Relaxed structures: TiTa3C2

In TiTa3C2, every Ti atom was replaced by Zr, Nb or Hf. Each began in the structure of TiTa3C2, and the atoms and the lattice relaxed within its symmetry.

TiTa3C2 (C2/m), relaxed in PBEsol (VASP):
{"group": "C2/m", "cell": {"a": 9.808, "b": 6.15, "c": 7.233, "beta": 132.52}, "sites": [["C", "2c", 0, 0, 0.5], ["C", "2d", 0, 0.5, 0.5], ["C", "4e", 0.25, 0.25, 0], ["Ta", "4i", 0.0412, 0.5, 0.8354], ["Ta", "8j", 0.2098, 0.2488, 0.6667], ["Ti", "4i", 0.0426, 0, 0.8345]]}

TiTa3C2 (C2/m), relaxed in rev-vdW-DF2 (CP2K):
{"group": "C2/m", "cell": {"a": 9.85, "b": 6.173, "c": 7.265, "beta": 132.62}, "sites": [["C", "2c", 0, 0, 0.5], ["C", "2d", 0, 0.5, 0.5], ["C", "4e", 0.25, 0.25, 0], ["Ta", "4i", 0.0412, 0.5, 0.835], ["Ta", "8j", 0.2098, 0.2489, 0.6672], ["Ti", "4i", 0.0416, 0, 0.8342]]}

ZrTa3C2 (C2/m), relaxed in PBEsol (VASP):
{"group": "C2/m", "cell": {"a": 10.027, "b": 6.275, "c": 7.374, "beta": 132.6}, "sites": [["C", "2c", 0, 0, 0.5], ["C", "2d", 0, 0.5, 0.5], ["C", "4e", 0.25, 0.25, 0], ["Ta", "4i", 0.0397, 0.5, 0.8339], ["Ta", "8j", 0.2041, 0.2485, 0.6656], ["Zr", "4i", 0.0326, 0, 0.8317]]}

ZrTa3C2 (C2/m), relaxed in rev-vdW-DF2 (CP2K):
{"group": "C2/m", "cell": {"a": 10.067, "b": 6.294, "c": 7.396, "beta": 132.55}, "sites": [["C", "2c", 0, 0, 0.5], ["C", "2d", 0, 0.5, 0.5], ["C", "4e", 0.25, 0.25, 0], ["Ta", "4i", 0.04, 0.5, 0.8345], ["Ta", "8j", 0.2039, 0.2486, 0.6653], ["Zr", "4i", 0.0325, 0, 0.832]]}

NbTa3C2 (C2/m), relaxed in PBEsol (VASP):
{"group": "C2/m", "cell": {"a": 9.859, "b": 6.201, "c": 7.284, "beta": 132.52}, "sites": [["C", "2c", 0, 0, 0.5], ["C", "2d", 0, 0.5, 0.5], ["C", "4e", 0.25, 0.25, 0], ["Nb", "4i", 0.2075, 0, 0.167], ["Ta", "4i", 0.2069, 0.5, 0.1667], ["Ta", "8j", 0.0424, 0.2504, 0.3328]]}

NbTa3C2 (C2/m), relaxed in rev-vdW-DF2 (CP2K):
{"group": "C2/m", "cell": {"a": 9.902, "b": 6.221, "c": 7.315, "beta": 132.58}, "sites": [["C", "2c", 0, 0, 0.5], ["C", "2d", 0, 0.5, 0.5], ["C", "4e", 0.25, 0.25, 0], ["Nb", "4i", 0.0395, 0, 0.8333], ["Ta", "4i", 0.0407, 0.5, 0.8339], ["Ta", "8j", 0.2091, 0.2495, 0.6668]]}

HfTa3C2 (C2/m), relaxed in PBEsol (VASP):
{"group": "C2/m", "cell": {"a": 9.991, "b": 6.259, "c": 7.347, "beta": 132.63}, "sites": [["C", "2c", 0, 0, 0.5], ["C", "2d", 0, 0.5, 0.5], ["C", "4e", 0.25, 0.25, 0], ["Hf", "4i", 0.2031, 0, 0.1694], ["Ta", "4i", 0.2067, 0.5, 0.168], ["Ta", "8j", 0.0389, 0.2508, 0.3327]]}

HfTa3C2 (C2/m), relaxed in rev-vdW-DF2 (CP2K):
{"group": "C2/m", "cell": {"a": 10.033, "b": 6.275, "c": 7.387, "beta": 132.72}, "sites": [["C", "2c", 0, 0, 0.5], ["C", "2d", 0, 0.5, 0.5], ["C", "4e", 0.25, 0.25, 0], ["Hf", "4i", 0.2034, 0, 0.1689], ["Ta", "4i", 0.2063, 0.5, 0.1674], ["Ta", "8j", 0.0391, 0.2506, 0.3332]]}

ZrTa3C2 (C2/m), held on the lattice of TiTa3C2, relaxed in r2SCAN (VASP):
{"group": "C2/m", "cell": {"a": 9.861, "b": 6.193, "c": 7.281, "beta": 132.52}, "sites": [["C", "2c", 0, 0, 0.5], ["C", "2d", 0, 0.5, 0.5], ["C", "4e", 0.25, 0.25, 0], ["Ta", "4i", 0.0372, 0.5, 0.8331], ["Ta", "8j", 0.2061, 0.2486, 0.6655], ["Zr", "4i", 0.0312, 0, 0.8319]]}

ZrTa3C2 (C2/m), held on the lattice of TiTa3C2, relaxed in PBEsol (VASP):
{"group": "C2/m", "cell": {"a": 9.808, "b": 6.151, "c": 7.233, "beta": 132.52}, "sites": [["C", "2c", 0, 0, 0.5], ["C", "2d", 0, 0.5, 0.5], ["C", "4e", 0.25, 0.25, 0], ["Ta", "4i", 0.0381, 0.5, 0.8337], ["Ta", "8j", 0.2064, 0.2482, 0.6652], ["Zr", "4i", 0.0314, 0, 0.8321]]}

ZrTa3C2 (C2/m), held on the lattice of TiTa3C2, relaxed in rev-vdW-DF2 (CP2K):
{"group": "C2/m", "cell": {"a": 9.85, "b": 6.173, "c": 7.264, "beta": 132.62}, "sites": [["C", "2c", 0, 0, 0.5], ["C", "2d", 0, 0.5, 0.5], ["C", "4e", 0.25, 0.25, 0], ["Ta", "4i", 0.038, 0.5, 0.8333], ["Ta", "8j", 0.2063, 0.2482, 0.6657], ["Zr", "4i", 0.0309, 0, 0.8316]]}
